Relaxed structures: Ge2SiC

Films of Ge2SiC with (11-20) faces were cut to different thicknesses. Each has the bulk's composition, and bare surfaces. The in-plane lattice was held at the bulk's, and all atoms relaxed.

The (11-20) surface of Ge2SiC (R3m), 3.5 Å film, relaxed in LDA:
8
Lattice="6.2273 -0.0008 0 -1.9994 5.7766 0 0 0 14.7642" pbc="T T F"
Ge -0.815 4.878 5.943
C 3.381 2.088 7.002
Ge 2.977 0.252 7.203
Si 4.97 2.889 7.232
Si 5.969 0.001 7.532
Ge 1.977 3.14 7.561
C 2.381 4.976 7.762
Ge 0.184 1.99 8.821

The (11-20) surface of Ge2SiC (R3m), 5.3 Å film, relaxed in LDA:
12
Lattice="6.2273 -0.0008 0 -1.9994 5.7766 0 0 0 16.5285" pbc="T T F"
Ge -1.1 5.27 5.936
Si 4.926 2.982 6.667
C 3.407 2.074 6.818
Ge 3.081 0.169 6.955
Ge 0.14 1.942 8.264
Ge 2.341 2.9 8.264
C 2.299 4.928 8.264
Si 4.131 5.337 8.264
Ge 3.081 0.169 9.574
C 3.407 2.074 9.711
Si 4.926 2.982 9.861
Ge -1.1 5.27 10.592

The (11-20) surface of Ge2SiC (R3m), 7.1 Å film, relaxed in LDA:
16
Lattice="6.2273 -0.0008 0 -1.9994 5.7766 0 0 0 18.2927" pbc="T T F"
Ge -1.1 5.231 5.824
Si 4.894 3.022 6.754
Ge 3.061 0.176 6.987
C 3.384 2.072 6.957
Si 4.088 5.5 8.039
C 2.28 4.999 8.229
Ge 0.094 2.047 8.303
Ge 2.325 2.944 8.321
Ge 3.325 0.055 9.971
Ge -0.906 4.936 9.99
C 3.28 2.111 10.064
Si 5.087 2.612 10.253
Ge 2.061 3.064 11.306
C 2.384 4.96 11.335
Si 5.893 0.133 11.539
Ge -0.1 2.343 12.469

The (11-20) surface of Ge2SiC (R3m), 8.8 Å film, relaxed in LDA:
20
Lattice="6.2273 -0.0008 0 -1.9994 5.7766 0 0 0 20.057" pbc="T T F"
Ge -1.135 5.301 5.855
Si 4.828 3.053 6.668
Ge 3.099 0.162 6.968
C 3.375 2.069 6.973
Si 4.072 5.522 8.088
Ge 0.078 2.069 8.159
C 2.272 4.99 8.338
Ge 2.315 2.915 8.366
Ge 3.394 0.047 10.028
C 3.248 2.16 10.028
Si 5.033 2.702 10.028
Ge -0.921 5.02 10.028
Ge 2.315 2.915 11.691
C 2.272 4.99 11.719
Ge 0.078 2.069 11.898
Si 4.072 5.522 11.969
Ge 3.099 0.162 13.089
C 3.375 2.069 13.084
Si 4.828 3.053 13.389
Ge -1.135 5.301 14.202
